Relaxed structures: Ta2NbIr3Al3

In Ta2NbIr3Al3, every Al atom was replaced by Ga or In. Each began in the structure of Ta2NbIr3Al3, and the atoms and the lattice relaxed within its symmetry.

Ta2NbIr3Al3 (Amm2), relaxed in r2SCAN (VASP):
{"group": "Amm2", "cell": {"a": 2.925, "b": 12.876, "c": 7.442}, "sites": [["Al", "2b", 0.5, 0, 0.7103], ["Al", "4e", 0.5, 0.1431, 0.145], ["Ir", "2a", 0, 0, 0.9971], ["Ir", "4e", 0.5, 0.1681, 0.501], ["Nb", "2a", 0, 0, 0.3724], ["Ta", "4d", 0, 0.1858, 0.8141]]}

Ta2NbIr3Al3 (Amm2), relaxed in PBEsol (GPAW):
{"group": "Amm2", "cell": {"a": 2.904, "b": 12.841, "c": 7.419}, "sites": [["Al", "2b", 0.5, 0, 0.7089], ["Al", "4e", 0.5, 0.1438, 0.1457], ["Ir", "2a", 0, 0, 0.9976], ["Ir", "4e", 0.5, 0.1678, 0.5007], ["Nb", "2a", 0, 0, 0.3715], ["Ta", "4d", 0, 0.1853, 0.8145]]}

Ta2NbIr3Ga3 (Amm2), relaxed in PBEsol (GPAW):
{"group": "Amm2", "cell": {"a": 2.903, "b": 12.815, "c": 7.394}, "sites": [["Ga", "2b", 0.5, 0, 0.7034], ["Ga", "4e", 0.5, 0.1458, 0.1485], ["Ir", "2a", 0, 0, 0.9975], ["Ir", "4e", 0.5, 0.1679, 0.5008], ["Nb", "2a", 0, 0, 0.368], ["Ta", "4d", 0, 0.1836, 0.8162]]}

Ta2NbIr3In3 (Amm2), relaxed in PBEsol (GPAW):
{"group": "Amm2", "cell": {"a": 2.961, "b": 13.307, "c": 7.692}, "sites": [["In", "2b", 0.5, 0, 0.7014], ["In", "4e", 0.5, 0.1452, 0.1494], ["Ir", "2a", 0, 0, 0.9947], ["Ir", "4e", 0.5, 0.169, 0.5016], ["Nb", "2a", 0, 0, 0.3712], ["Ta", "4d", 0, 0.185, 0.8153]]}

Ta2NbIr3Ga3 (Amm2), held on the lattice of Ta2NbIr3Al3, relaxed in r2SCAN (VASP):
{"group": "Amm2", "cell": {"a": 2.926, "b": 12.875, "c": 7.443}, "sites": [["Ga", "2b", 0.5, 0, 0.7043], ["Ga", "4e", 0.5, 0.1456, 0.1481], ["Ir", "2a", 0, 0, 0.9969], ["Ir", "4e", 0.5, 0.1682, 0.5011], ["Nb", "2a", 0, 0, 0.368], ["Ta", "4d", 0, 0.1837, 0.8162]]}

Ta2NbIr3Ga3 (Amm2), held on the lattice of Ta2NbIr3Al3, relaxed in PBEsol (GPAW):
{"group": "Amm2", "cell": {"a": 2.904, "b": 12.841, "c": 7.419}, "sites": [["Ga", "2b", 0.5, 0, 0.7034], ["Ga", "4e", 0.5, 0.1457, 0.1486], ["Ir", "2a", 0, 0, 0.9972], ["Ir", "4e", 0.5, 0.168, 0.5009], ["Nb", "2a", 0, 0, 0.368], ["Ta", "4d", 0, 0.1836, 0.8163]]}
